Relaxed structures: Nb2Co3Al3

A uniaxial stress strained Nb2Co3Al3 along [110]. Positive strain is tensile. Indices refer to the conventional cell of the ordered crystal (P4mm). The atoms and the rest of the lattice relaxed, so that the only stress is the imposed one.

Nb2Co3Al3 (P4mm), +0.75% uniaxial strain along [110], relaxed in r2SCAN (VASP):
{"group": "Cmm2", "cell": {"a": 5.39, "b": 5.434, "c": 7.472}, "sites": [["Al", "2b", 0, 0.5, 0.95], ["Al", "4c", 0.25, 0.25, 0.2662], ["Co", "2b", 0, 0.5, 0.5151], ["Co", "4c", 0.25, 0.25, 0.7364], ["Nb", "2a", 0, 0, 0.0005], ["Nb", "2a", 0, 0, 0.5292]]}

Nb2Co3Al3 (P4mm), +0.75% uniaxial strain along [110], relaxed in PBEsol (VASP):
{"group": "Cmm2", "cell": {"a": 5.375, "b": 5.418, "c": 7.442}, "sites": [["Al", "2b", 0, 0.5, 0.9501], ["Al", "4c", 0.25, 0.25, 0.2664], ["Co", "2b", 0, 0.5, 0.5157], ["Co", "4c", 0.25, 0.25, 0.7361], ["Nb", "2a", 0, 0, 0.5302], ["Nb", "2a", 0, 0, 0.999]]}

Nb2Co3Al3 (P4mm), +1.5% uniaxial strain along [110], relaxed in r2SCAN (VASP):
{"group": "Cmm2", "cell": {"a": 5.387, "b": 5.475, "c": 7.449}, "sites": [["Al", "2b", 0, 0.5, 0.9499], ["Al", "4c", 0.25, 0.25, 0.2663], ["Co", "2b", 0, 0.5, 0.5155], ["Co", "4c", 0.25, 0.25, 0.7363], ["Nb", "2a", 0, 0, 0.0002], ["Nb", "2a", 0, 0, 0.5291]]}

Nb2Co3Al3 (P4mm), +1.5% uniaxial strain along [110], relaxed in PBEsol (VASP):
{"group": "Cmm2", "cell": {"a": 5.371, "b": 5.459, "c": 7.419}, "sites": [["Al", "2b", 0, 0.5, 0.9499], ["Al", "4c", 0.25, 0.25, 0.2666], ["Co", "2b", 0, 0.5, 0.516], ["Co", "4c", 0.25, 0.25, 0.736], ["Nb", "2a", 0, 0, 0.5302], ["Nb", "2a", 0, 0, 0.9988]]}

Nb2Co3Al3 (P4mm), +2.25% uniaxial strain along [110], relaxed in r2SCAN (VASP) (doubtful):
{"group": "Cmm2", "cell": {"a": 5.383, "b": 5.515, "c": 7.427}, "sites": [["Al", "2b", 0, 0.5, 0.9498], ["Al", "4c", 0.25, 0.25, 0.2664], ["Co", "2b", 0, 0.5, 0.5159], ["Co", "4c", 0.25, 0.25, 0.7362], ["Nb", "2a", 0, 0, 0], ["Nb", "2a", 0, 0, 0.5291]]}

Nb2Co3Al3 (P4mm), +2.25% uniaxial strain along [110], relaxed in PBEsol (VASP):
{"group": "Cmm2", "cell": {"a": 5.367, "b": 5.499, "c": 7.396}, "sites": [["Al", "2b", 0, 0.5, 0.9498], ["Al", "4c", 0.25, 0.25, 0.2667], ["Co", "2b", 0, 0.5, 0.5164], ["Co", "4c", 0.25, 0.25, 0.7359], ["Nb", "2a", 0, 0, 0.5302], ["Nb", "2a", 0, 0, 0.9985]]}

Nb2Co3Al3 (P4mm), +2.25% uniaxial strain along [110], other dimensions held, relaxed in r2SCAN (VASP):
{"group": "Cmm2", "cell": {"a": 5.394, "b": 5.515, "c": 7.494}, "sites": [["Al", "2b", 0, 0.5, 0.9484], ["Al", "4c", 0.25, 0.25, 0.2668], ["Co", "2b", 0, 0.5, 0.5158], ["Co", "4c", 0.25, 0.25, 0.736], ["Nb", "2a", 0, 0, 0.0004], ["Nb", "2a", 0, 0, 0.5298]]}

Nb2Co3Al3 (P4mm), +2.25% uniaxial strain along [110], other dimensions held, relaxed in PBEsol (VASP):
{"group": "Cmm2", "cell": {"a": 5.378, "b": 5.499, "c": 7.464}, "sites": [["Al", "2b", 0, 0.5, 0.9484], ["Al", "4c", 0.25, 0.25, 0.2671], ["Co", "2b", 0, 0.5, 0.5163], ["Co", "4c", 0.25, 0.25, 0.7357], ["Nb", "2a", 0, 0, 0.531], ["Nb", "2a", 0, 0, 0.9988]]}
